Relaxed structures: Ru4NiAl5

Films of Ru4NiAl5 were cut with (110) or (101) faces. Each has the bulk's composition, and bare surfaces. Indices refer to the conventional cell of the ordered crystal (P4/mmm). On the cubic axes of the simpler crystal in which Ni and Ru aren't told apart, (110) is of the type {110} and (101) is of the type {510}. The in-plane lattice was held at the bulk's, and all atoms relaxed.

The (110) surface of Ru4NiAl5 (P4/mmm), 8.4 Å film, relaxed in r2SCAN:
40
Lattice="14.6376 0 0 0 4.2136 0 0 0 19.3069" pbc="T T F"
Al 1.403 0 6.513
Al 4.34 0 6.527
Al 7.319 0 6.537
Al 10.298 0 6.527
Al 13.234 0 6.513
Ru 2.848 2.107 6.485
Ru 5.842 2.107 6.5
Ru 8.795 2.107 6.5
Ru 11.79 2.107 6.485
Ni 0 2.107 6.653
Ru 2.83 0 8.615
Ru 5.829 0 8.619
Ru 8.808 0 8.619
Ru 11.808 0 8.615
Al 1.443 2.107 8.586
Al 4.332 2.107 8.589
Al 7.319 2.107 8.601
Al 10.305 2.107 8.589
Al 13.195 2.107 8.586
Ni 0 0 8.67
Ni 0 2.107 10.637
Al 1.443 0 10.721
Al 4.332 0 10.718
Al 7.319 0 10.706
Al 10.305 0 10.718
Al 13.195 0 10.721
Ru 2.83 2.107 10.692
Ru 5.829 2.107 10.688
Ru 8.808 2.107 10.688
Ru 11.808 2.107 10.692
Ni 0 0 12.654
Ru 2.848 0 12.822
Ru 5.842 0 12.807
Ru 8.795 0 12.807
Ru 11.79 0 12.822
Al 1.403 2.107 12.793
Al 4.34 2.107 12.78
Al 7.319 2.107 12.77
Al 10.298 2.107 12.78
Al 13.234 2.107 12.793

The (110) surface of Ru4NiAl5 (P4/mmm), 8.4 Å film, relaxed in PBEsol:
40
Lattice="14.6185 0 0 0 4.2044 0 0 0 19.3069" pbc="T T F"
Al 1.399 0 6.495
Al 4.335 0 6.505
Al 7.309 0 6.507
Al 10.284 0 6.505
Al 13.219 0 6.495
Ru 2.849 2.102 6.516
Ru 5.831 2.102 6.533
Ru 8.787 2.102 6.533
Ru 11.769 2.102 6.516
Ni 0 2.102 6.656
Ru 2.831 0 8.614
Ru 5.826 0 8.617
Ru 8.793 0 8.617
Ru 11.787 0 8.614
Al 1.429 2.102 8.598
Al 4.328 2.102 8.605
Al 7.309 2.102 8.612
Al 10.291 2.102 8.605
Al 13.189 2.102 8.598
Ni 0 0 8.661
Ni 0 2.102 10.646
Al 1.429 0 10.709
Al 4.328 0 10.702
Al 7.309 0 10.695
Al 10.291 0 10.702
Al 13.189 0 10.709
Ru 2.831 2.102 10.693
Ru 5.826 2.102 10.69
Ru 8.793 2.102 10.69
Ru 11.787 2.102 10.693
Ni 0 0 12.651
Ru 2.849 0 12.791
Ru 5.831 0 12.773
Ru 8.787 0 12.773
Ru 11.769 0 12.791
Al 1.399 2.102 12.812
Al 4.335 2.102 12.802
Al 7.309 2.102 12.799
Al 10.284 2.102 12.802
Al 13.219 2.102 12.812

The (101) surface of Ru4NiAl5 (P4/mmm), 11.7 Å film, relaxed in r2SCAN:
40
Lattice="14.9377 0 0 0 2.9795 0 0 0 24.0875" pbc="T T F"
Ru 8.884 0 6.654
Al 0.764 1.49 6.684
Ru 11.385 0 7.184
Al 3.911 1.49 7.215
Al 7.029 1.49 7.739
Ni 14.17 0 7.767
Ru 2.129 0 8.07
Al 9.785 1.49 8.484
Ru 5.181 0 8.68
Al 12.563 1.49 8.885
Al 0.451 1.49 9.392
Ru 8.04 0 9.518
Al 3.375 1.49 9.922
Ru 10.981 0 10.126
Ni 13.721 0 10.601
Al 6.269 1.49 10.594
Ru 1.58 0 11.053
Al 9.206 1.49 11.286
Ru 4.523 0 11.695
Al 12.049 1.49 11.834
Al 14.859 1.49 12.253
Ru 7.447 0 12.392
Al 2.765 1.49 12.802
Ru 10.39 0 13.035
Ni 13.187 0 13.486
Al 5.701 1.49 13.493
Ru 0.99 0 13.961
Al 8.596 1.49 14.166
Ru 3.93 0 14.57
Al 11.52 1.49 14.696
Al 14.345 1.49 15.203
Ru 6.789 0 15.407
Al 2.186 1.49 15.603
Ru 9.841 0 16.017
Ni 12.738 0 16.32
Al 4.941 1.49 16.349
Ru 0.585 0 16.904
Al 8.06 1.49 16.872
Ru 3.087 0 17.434
Al 11.207 1.49 17.404

The (101) surface of Ru4NiAl5 (P4/mmm), 11.7 Å film, relaxed in PBEsol:
40
Lattice="14.9177 0 0 0 2.973 0 0 0 24.0875" pbc="T T F"
Ru 8.882 0 6.682
Al 0.776 1.486 6.679
Ru 11.393 0 7.213
Al 3.911 1.486 7.218
Al 7.007 1.486 7.714
Ni 14.15 0 7.751
Ru 2.132 0 8.093
Al 9.779 1.486 8.491
Ru 5.177 0 8.7
Al 12.571 1.486 8.893
Al 0.451 1.486 9.391
Ru 8.028 0 9.512
Al 3.374 1.486 9.93
Ru 10.97 0 10.129
Ni 13.709 0 10.598
Al 6.256 1.486 10.591
Ru 1.582 0 11.064
Al 9.194 1.486 11.278
Ru 4.518 0 11.711
Al 12.045 1.486 11.835
Al 14.828 1.486 12.252
Ru 7.437 0 12.377
Al 2.761 1.486 12.809
Ru 10.373 0 13.024
Ni 13.164 0 13.49
Al 5.699 1.486 13.497
Ru 0.985 0 13.958
Al 8.58 1.486 14.157
Ru 3.927 0 14.575
Al 11.503 1.486 14.696
Al 14.301 1.486 15.194
Ru 6.778 0 15.387
Al 2.176 1.486 15.597
Ru 9.823 0 15.995
Ni 12.722 0 16.337
Al 4.947 1.486 16.373
Ru 0.562 0 16.874
Al 8.043 1.486 16.869
Ru 3.073 0 17.405
Al 11.178 1.486 17.408
